Relaxed structures: SrPbHf2O6

Films of SrPbHf2O6 with (100) faces were cut to different thicknesses. Each has the bulk's composition, and bare surfaces. The in-plane lattice was held at the bulk's, and all atoms relaxed.

The (100) surface of SrPbHf2O6 (I-42m), 5.7 Å film, relaxed in PBEsol (VASP):
20
Lattice="5.7234 0 0 0 8.2693 0 0 0 18.1191" pbc="T T F"
O 1.399 2.159 6.866
O 4.324 6.11 6.866
Pb 2.862 0 7.135
Sr 2.862 4.135 7.093
O 3.914 2.109 7.973
O 1.809 6.161 7.973
Hf 0.16 2.045 8.293
Hf 5.564 6.224 8.293
O 0 0 8.485
O 0 4.135 8.666
O 2.862 0 9.454
O 2.862 4.135 9.634
Hf 3.022 2.09 9.826
Hf 2.702 6.18 9.826
O 1.052 2.026 10.147
O 4.671 6.243 10.147
Sr 0 0 11.026
Pb 0 4.135 10.984
O 4.261 1.976 11.253
O 1.462 6.294 11.253

The (100) surface of SrPbHf2O6 (I-42m), 8.6 Å film, relaxed in PBEsol (VASP):
30
Lattice="5.7234 0 0 0 8.2693 0 0 0 20.9808" pbc="T T F"
O 1.771 2.092 6.655
O 3.952 6.177 6.655
Pb 2.862 0 7.499
Sr 2.862 4.135 7.564
O 0 0 7.707
Hf 0.177 2.061 7.741
O 0 4.135 7.687
Hf 5.546 6.208 7.741
O 3.956 2.078 8.703
O 1.767 6.191 8.703
O 1.083 2.041 9.463
O 4.64 6.229 9.463
Sr 0 0 10.49
O 2.862 0 10.49
Hf 2.862 2.06 10.49
Pb 0 4.135 10.49
O 2.862 4.135 10.49
Hf 2.862 6.21 10.49
O 4.64 2.041 11.517
O 1.083 6.229 11.517
O 1.767 2.078 12.278
O 3.956 6.191 12.278
Hf 5.546 2.061 13.239
Hf 0.177 6.208 13.239
O 0 0 13.274
O 0 4.135 13.293
Sr 2.862 4.135 13.417
Pb 2.862 0 13.482
O 3.952 2.092 14.326
O 1.771 6.177 14.326

The (100) surface of SrPbHf2O6 (I-42m), 11.4 Å film, relaxed in PBEsol (VASP):
40
Lattice="5.7234 0 0 0 8.2693 0 0 0 23.8426" pbc="T T F"
O 1.786 2.083 6.648
O 3.937 6.186 6.648
Pb 2.862 0 7.455
Sr 2.862 4.135 7.524
O 0 0 7.708
O 0 4.135 7.659
Hf 0.204 2.065 7.761
Hf 5.52 6.204 7.761
O 3.973 2.078 8.685
O 1.75 6.191 8.685
O 1.112 2.039 9.476
O 4.612 6.23 9.476
O 2.862 0 10.543
Hf 2.944 2.068 10.454
O 2.862 4.135 10.504
Hf 2.779 6.202 10.454
Sr 0 0 10.552
Pb 0 4.135 10.592
O 4.62 2.042 11.627
O 1.103 6.228 11.627
O 1.758 2.093 12.215
O 3.965 6.176 12.215
O 0 0 13.339
Pb 2.862 0 13.25
O 0 4.135 13.3
Sr 2.862 4.135 13.29
Hf 0.082 2.067 13.388
Hf 5.641 6.202 13.388
O 3.973 2.095 14.367
O 1.75 6.174 14.367
O 1.112 2.056 15.158
O 4.612 6.213 15.158
Hf 3.065 2.069 16.082
O 2.862 4.135 16.134
Hf 2.658 6.2 16.082
O 2.862 0 16.184
Sr 0 0 16.318
Pb 0 4.135 16.388
O 4.648 2.052 17.195
O 1.076 6.218 17.195
